Relaxed structures: TiCoNiAl

In TiCoNiAl, every Al atom was replaced by Ga or Ag. Each began in the structure of TiCoNiAl, and the atoms and the lattice relaxed within its symmetry.

TiCoNiGa (P4mm), held on the lattice of TiCoNiAl, spin-polarized, relaxed in PBE (VASP):
{"group": "P4mm", "cell": {"a": 2.985, "c": 5.735}, "sites": [["Co", "1a", 0, 0, 0.0067], ["Ga", "1b", 0.5, 0.5, 0.7489], ["Ni", "1a", 0, 0, 0.4999], ["Ti", "1b", 0.5, 0.5, 0.2445]]}
